Crystal record: RuIr3Ge4 (R3)

RuIr3Ge4 was built from RuGe (P213) by replacing 75% of the Ru by Ir in an ordered pattern.

We optimised the atoms and lattice with plane-wave r2SCAN in our DFT code, keeping the symmetry. We then ran the hybrid HSE06 (VASP) on the result. For comparison we relaxed it with PBEsol (our DFT code) and the machine-learned potential PET-OMat-S.

Computing times, on virtual CPUs of a shared AMD EPYC server
Method | k-points | One run
r2SCAN (our DFT code) | 7×7×7 | 87 s on 1 CPU
PBEsol (our DFT code) | 7×7×7 | 69 s on 1 CPU
r2SCAN+SOC (our DFT code) | 7×7×7 | 2 min on 2 CPUs
HSE06 (VASP) | 6×6×6 | not given
PET-OMat-S | n/a | under 1 s on 1 CPU
One run is the wall time to compute the 8-atom cell from scratch, at fixed geometry with those k-points, plus any analysis of its bands, orbitals and charges, which differs between methods. HSE06 (VASP) takes its exact exchange from every second k-point along each axis.

HSE06 tends to make a metal's bands too wide and its moments too large, so a GGA is often nearer to measurement. The density of states is a broadened average over interpolated bands, and can be 20% or more from the value at the Fermi level itself.

The crystal is trigonal (R3). Its primitive cell in POSCAR format:
RuIr3Ge4
1.0
4.9772 0.0073 0.0073
0.0073 4.9772 0.0073
0.0073 0.0073 4.9772
Ge Ru Ir
4 1 3
Direct
0.6654 0.6654 0.6654
0.8295 0.3314 0.1788
0.1788 0.8295 0.3314
0.3314 0.1788 0.8295
0.3902 0.3902 0.3902
0.0999 0.6092 0.8956
0.8956 0.0999 0.6092
0.6092 0.8956 0.0999

Property | r2SCAN | HSE06 | PBEsol | PET-OMat-S
Formation energy (eV/atom) | −0.165 | n/a | −0.205 | −0.191
Volume per atom (Å³) | 15.41 | n/a | 14.92 | 15.52
Bulk modulus (GPa) | n/a | n/a | n/a | 126
Density of states within 0.4 eV of E_F (states/eV per atom) | 0.51 | 0.41 | 0.55 | n/a

It has no band gap in r2SCAN, and the states at the Fermi level are mainly Ir d and Ru d. It has none in HSE06 either.

At 0 K, r2SCAN finds no imaginary vibration at the zone centre.